Relaxed structures: Y2Ir5P2

One point defect at a time was put into Y2Ir5P2: P vacancy; Ir vacancy (12-fold site); P interstitial. The perfect cell has 36 atoms. Its lattice was held, and the atoms relaxed.

Y2Ir5P2 (P4/mmm), relaxed in r2SCAN (VASP):
{"group": "P4/mmm", "cell": {"a": 4.089, "c": 8.701}, "sites": [["Ir", "1c", 0.5, 0.5, 0], ["Ir", "4i", 0, 0.5, 0.2399], ["P", "2h", 0.5, 0.5, 0.3648], ["Y", "1a", 0, 0, 0], ["Y", "1b", 0, 0, 0.5]]}

Y2Ir5P2 (P4/mmm), relaxed in PBEsol (VASP):
{"group": "P4/mmm", "cell": {"a": 4.061, "c": 8.645}, "sites": [["Ir", "1c", 0.5, 0.5, 0], ["Ir", "4i", 0, 0.5, 0.2383], ["P", "2h", 0.5, 0.5, 0.3657], ["Y", "1a", 0, 0, 0], ["Y", "1b", 0, 0, 0.5]]}

A neutral P vacancy in Y2Ir5P2 (P4/mmm), 36-atom cell, relaxed in r2SCAN (VASP):
{"group": "I4mm", "cell": {"a": 8.177, "c": 17.402}, "sites": [["Ir", "2a", 0, 0, 0.2529], ["Ir", "2a", 0, 0, 0.75], ["Ir", "4b", 0, 0.5, 0.2525], ["Ir", "8d", 0, 0.2413, 0.3691], ["Ir", "8d", 0, 0.2476, 0.8704], ["Ir", "8d", 0, 0.2491, 0.6312], ["Ir", "8d", 0, 0.2509, 0.1306], ["P", "2a", 0, 0, 0.0685], ["P", "2a", 0, 0, 0.5655], ["P", "2a", 0, 0, 0.9357], ["P", "4b", 0, 0.5, 0.0675], ["P", "4b", 0, 0.5, 0.4285], ["Y", "8c", 0.2423, 0.2423, 0.4973], ["Y", "8c", 0.2496, 0.2496, 0.2507]]}

A neutral P vacancy in Y2Ir5P2 (P4/mmm), 36-atom cell, relaxed in PBEsol (VASP):
{"group": "I4mm", "cell": {"a": 8.121, "c": 17.291}, "sites": [["Ir", "2a", 0, 0, 0.2524], ["Ir", "2a", 0, 0, 0.7499], ["Ir", "4b", 0, 0.5, 0.2525], ["Ir", "8d", 0, 0.2403, 0.3689], ["Ir", "8d", 0, 0.2478, 0.8696], ["Ir", "8d", 0, 0.2485, 0.6318], ["Ir", "8d", 0, 0.251, 0.1314], ["P", "2a", 0, 0, 0.0683], ["P", "2a", 0, 0, 0.5629], ["P", "2a", 0, 0, 0.9359], ["P", "4b", 0, 0.5, 0.067], ["P", "4b", 0, 0.5, 0.4291], ["Y", "8c", 0.2431, 0.2431, 0.4977], ["Y", "8c", 0.2496, 0.2496, 0.2507]]}

A neutral Ir vacancy (12-fold site) in Y2Ir5P2 (P4/mmm), 36-atom cell, relaxed in r2SCAN (VASP):
{"group": "Imm2", "cell": {"a": 8.177, "b": 8.177, "c": 17.402}, "sites": [["Ir", "2a", 0, 0, 0.132], ["Ir", "2a", 0, 0, 0.634], ["Ir", "2a", 0, 0, 0.874], ["Ir", "2b", 0, 0.5, 0.1279], ["Ir", "2b", 0, 0.5, 0.3714], ["Ir", "2b", 0, 0.5, 0.637], ["Ir", "2b", 0, 0.5, 0.8733], ["Ir", "4d", 0, 0.2519, 0.2541], ["Ir", "4d", 0, 0.2549, 0.7525], ["Ir", "8e", 0.2392, 0.2417, 0.8695], ["Ir", "8e", 0.2491, 0.2497, 0.1326], ["P", "4d", 0, 0.212, 0.3958], ["P", "4d", 0, 0.2484, 0.0694], ["P", "4d", 0, 0.2496, 0.5708], ["P", "4d", 0, 0.2508, 0.939], ["Y", "4c", 0.233, 0, 0.4982], ["Y", "4c", 0.2357, 0.5, 0.5013], ["Y", "4c", 0.2436, 0, 0.2552], ["Y", "4c", 0.2487, 0, 0.7502]]}

A neutral Ir vacancy (12-fold site) in Y2Ir5P2 (P4/mmm), 36-atom cell, relaxed in PBEsol (VASP):
{"group": "Imm2", "cell": {"a": 8.121, "b": 8.121, "c": 17.291}, "sites": [["Ir", "2a", 0, 0, 0.1291], ["Ir", "2a", 0, 0, 0.3701], ["Ir", "2a", 0, 0, 0.6356], ["Ir", "2a", 0, 0, 0.8697], ["Ir", "2b", 0, 0.5, 0.1315], ["Ir", "2b", 0, 0.5, 0.6308], ["Ir", "2b", 0, 0.5, 0.871], ["Ir", "4d", 0, 0.2431, 0.2508], ["Ir", "4d", 0, 0.2439, 0.7512], ["Ir", "8e", 0.247, 0.2569, 0.8686], ["Ir", "8e", 0.2493, 0.2499, 0.6313], ["P", "4d", 0, 0.2486, 0.5667], ["P", "4d", 0, 0.249, 0.9353], ["P", "4d", 0, 0.2513, 0.0676], ["P", "4d", 0, 0.2676, 0.4222], ["Y", "4c", 0.2398, 0.5, 0.2546], ["Y", "4c", 0.2417, 0, 0.5004], ["Y", "4c", 0.2443, 0.5, 0.4986], ["Y", "4c", 0.2472, 0.5, 0.7494]]}

A neutral P interstitial in Y2Ir5P2 (P4/mmm), 36-atom cell, relaxed in r2SCAN (VASP):
37
Lattice="0 8.1774 0 -8.1774 0 0 4.0887 4.0887 8.7011" pbc="T T T"
Ir -6.051 2.044 0.006
Ir -2.126 2.044 0.006
Y 0 0.271 0.108
Y 0 3.818 0.108
Ir -6.225 6.133 0.096
Ir -1.952 6.133 0.096
Ir -4.089 6.133 1.983
Ir -6.132 4.076 2.096
Ir -2.045 4.076 2.096
Ir 0 6.133 2.097
Ir -6.132 8.19 2.096
Ir -2.045 8.19 2.096
Ir -4.089 2.044 2.182
Ir 0 2.044 2.157
P -6.149 6.133 3.15
P -2.028 6.133 3.15
P -6.16 2.044 3.209
P -2.017 2.044 3.209
Y -4.089 4.364 4.209
Y -4.089 7.902 4.209
Y 0 4.158 4.354
Y 0 8.108 4.354
P -1.827 10.222 5.399
P 1.827 10.222 5.399
P -2.036 6.133 5.519
P 2.036 6.133 5.519
Ir -4.089 10.222 5.623
Ir -2.07 4.079 6.572
Ir 2.07 4.079 6.572
Ir -4.089 6.133 6.59
Ir 0 6.133 6.631
Ir -2.07 8.188 6.572
Ir 2.07 8.188 6.572
Ir 0 10.222 6.69
P -4.089 10.222 7.733
Y 0 4.104 8.696
Y 0 8.162 8.696

A neutral P interstitial in Y2Ir5P2 (P4/mmm), 36-atom cell, relaxed in PBEsol (VASP):
37
Lattice="0 8.1213 0 -8.1213 0 0 4.0606 4.0606 8.6453" pbc="T T T"
Y -4.061 0.026 0.005
Ir -6.022 2.03 0.015
Ir -2.1 2.03 0.015
Y -4.061 4.035 0.005
Y 0 0.239 0.112
Y 0 3.822 0.112
Ir -6.176 6.091 0.08
Ir -1.945 6.091 0.08
Ir -4.061 6.091 1.949
Ir 0 2.03 2.117
Ir -6.091 4.05 2.073
Ir -2.03 4.05 2.073
Ir 0 6.091 2.063
Ir -6.091 8.132 2.073
Ir -2.03 8.132 2.073
Ir -4.061 2.03 2.174
P -6.109 6.091 3.139
P -2.012 6.091 3.139
P -6.122 2.03 3.199
P -1.999 2.03 3.199
Y -4.061 4.368 4.183
Y -4.061 7.814 4.183
Y 0 4.123 4.328
Y 0 8.059 4.328
P -1.791 10.152 5.375
P 1.791 10.152 5.375
P -2.021 6.091 5.482
P 2.021 6.091 5.482
Ir -4.061 10.152 5.479
Ir -2.067 4.046 6.554
Ir 2.067 4.046 6.554
Ir -4.061 6.091 6.583
Ir 0 6.091 6.606
Ir -2.067 8.136 6.554
Ir 2.067 8.136 6.554
Ir 0 10.152 6.699
P -4.061 10.152 7.602
